Relaxed structures: Cs2AgInBr6

In Cs2AgInBr6, a fraction x of the Cs atoms was replaced by K. Every composition used one cell of 10 atoms with 2 of these sites, and the atoms and the lattice relaxed.

CsKAgInBr6 (F-43m), unstable to distortion according to a learned potential, relaxed in r2SCAN (VASP):
{"group": "F-43m", "cell": {"a": 11.005}, "sites": [["Ag", "4b", 0, 0, 0.5], ["Br", "24f", 0, 0, 0.2447], ["Cs", "4d", 0.25, 0.25, 0.75], ["In", "4a", 0, 0, 0], ["K", "4c", 0.25, 0.25, 0.25]]}

CsKAgInBr6 (F-43m), unstable to distortion according to a learned potential, relaxed in LDA (CP2K):
{"group": "F-43m", "cell": {"a": 10.742}, "sites": [["Ag", "4b", 0, 0, 0.5], ["Br", "24f", 0, 0, 0.2481], ["Cs", "4d", 0.25, 0.25, 0.75], ["In", "4a", 0, 0, 0], ["K", "4c", 0.25, 0.25, 0.25]]}

K2AgInBr6 (Fm-3m), unstable to distortion according to a learned potential, relaxed in PBEsol (VASP):
{"group": "Fm-3m", "cell": {"a": 10.824}, "sites": [["Ag", "4b", 0, 0, 0.5], ["Br", "24e", 0, 0, 0.2475], ["In", "4a", 0, 0, 0], ["K", "8c", 0.25, 0.25, 0.25]]}

K2AgInBr6 (Fm-3m), unstable to distortion according to a learned potential, relaxed in r2SCAN (VASP):
{"group": "Fm-3m", "cell": {"a": 10.941}, "sites": [["Ag", "4b", 0, 0, 0.5], ["Br", "24e", 0, 0, 0.2452], ["In", "4a", 0, 0, 0], ["K", "8c", 0.25, 0.25, 0.25]]}

K2AgInBr6 (Fm-3m), unstable to distortion according to a learned potential, relaxed in LDA (CP2K):
{"group": "Fm-3m", "cell": {"a": 10.697}, "sites": [["Ag", "4b", 0, 0, 0.5], ["Br", "24e", 0, 0, 0.2482], ["In", "4a", 0, 0, 0], ["K", "8c", 0.25, 0.25, 0.25]]}
